Relaxed structures: TaNb2VC2

A uniaxial stress strained TaNb2VC2 along [100]. Positive strain is tensile. Indices refer to the conventional cell of the ordered crystal (Cm). The atoms and the rest of the lattice relaxed, so that the only stress is the imposed one.

TaNb2VC2 (Cm), +1.2% uniaxial strain along [100], relaxed in r2SCAN (VASP):
{"group": "Cm", "cell": {"a": 11.141, "b": 3.072, "c": 5.308, "beta": 118.27}, "sites": [["C", "2a", 0.495, 0.5, 0.9897], ["C", "2a", 0.4955, 0, 0.5011], ["Nb", "2a", 0.1257, 0, 0.7909], ["Nb", "2a", 0.1293, 0.5, 0.2975], ["Ta", "2a", 0.3719, 0.5, 0.2029], ["V", "2a", 0.3826, 0, 0.7179]]}

TaNb2VC2 (Cm), +1.2% uniaxial strain along [100], relaxed in PBE (VASP):
{"group": "Cm", "cell": {"a": 11.153, "b": 3.084, "c": 5.311, "beta": 118.24}, "sites": [["C", "2a", 0.4956, 0.5, 0.0007], ["C", "2a", 0.4958, 0, 0.4904], ["Nb", "2a", 0.1249, 0, 0.4585], ["Nb", "2a", 0.1287, 0.5, 0.959], ["Ta", "2a", 0.3716, 0.5, 0.5423], ["V", "2a", 0.3833, 0, 0.0491]]}

TaNb2VC2 (Cm), +2.4% uniaxial strain along [100], relaxed in r2SCAN (VASP):
{"group": "Cm", "cell": {"a": 11.115, "b": 3.059, "c": 5.326, "beta": 117.48}, "sites": [["C", "2a", 0.4946, 0.5, 0.9891], ["C", "2a", 0.4958, 0, 0.5016], ["Nb", "2a", 0.1262, 0, 0.7885], ["Nb", "2a", 0.1284, 0.5, 0.2932], ["Ta", "2a", 0.3722, 0.5, 0.2068], ["V", "2a", 0.3829, 0, 0.7208]]}

TaNb2VC2 (Cm), +2.4% uniaxial strain along [100], relaxed in PBE (VASP):
{"group": "Cm", "cell": {"a": 11.148, "b": 3.071, "c": 5.332, "beta": 117.73}, "sites": [["C", "2a", 0.4952, 0.5, 0.99], ["C", "2a", 0.4962, 0, 0.5017], ["Nb", "2a", 0.1255, 0, 0.7889], ["Nb", "2a", 0.1277, 0.5, 0.2934], ["Ta", "2a", 0.3721, 0.5, 0.2056], ["V", "2a", 0.3833, 0, 0.7204]]}

TaNb2VC2 (Cm), +3.6% uniaxial strain along [100], relaxed in r2SCAN (VASP):
{"group": "Cm", "cell": {"a": 11.099, "b": 3.047, "c": 5.343, "beta": 116.7}, "sites": [["C", "2a", 0.4942, 0.5, 0.9886], ["C", "2a", 0.496, 0, 0.502], ["Nb", "2a", 0.1264, 0, 0.7864], ["Nb", "2a", 0.1276, 0.5, 0.2897], ["Ta", "2a", 0.3725, 0.5, 0.21], ["V", "2a", 0.3832, 0, 0.7234]]}

TaNb2VC2 (Cm), +3.6% uniaxial strain along [100], relaxed in PBE (VASP):
{"group": "Cm", "cell": {"a": 11.124, "b": 3.058, "c": 5.349, "beta": 116.93}, "sites": [["C", "2a", 0.4948, 0.5, 0.9896], ["C", "2a", 0.4964, 0, 0.5022], ["Nb", "2a", 0.1258, 0, 0.7866], ["Nb", "2a", 0.1269, 0.5, 0.2896], ["Ta", "2a", 0.3724, 0.5, 0.2092], ["V", "2a", 0.3836, 0, 0.723]]}

TaNb2VC2 (Cm), +3.6% uniaxial strain along [100], other dimensions held, relaxed in r2SCAN (VASP):
{"group": "Cm", "cell": {"a": 11.305, "b": 3.086, "c": 5.329, "beta": 117.33}, "sites": [["C", "2a", 0.4947, 0.5, 0.9897], ["C", "2a", 0.4954, 0, 0.5008], ["Nb", "2a", 0.1249, 0, 0.7882], ["Nb", "2a", 0.1274, 0.5, 0.2933], ["Ta", "2a", 0.3729, 0.5, 0.2061], ["V", "2a", 0.3848, 0, 0.7218]]}

TaNb2VC2 (Cm), +3.6% uniaxial strain along [100], other dimensions held, relaxed in PBE (VASP):
{"group": "Cm", "cell": {"a": 11.361, "b": 3.097, "c": 5.334, "beta": 117.66}, "sites": [["C", "2a", 0.4954, 0.5, 0.9907], ["C", "2a", 0.4958, 0, 0.5009], ["Nb", "2a", 0.124, 0, 0.7887], ["Nb", "2a", 0.1267, 0.5, 0.294], ["Ta", "2a", 0.3727, 0.5, 0.2043], ["V", "2a", 0.3855, 0, 0.7214]]}
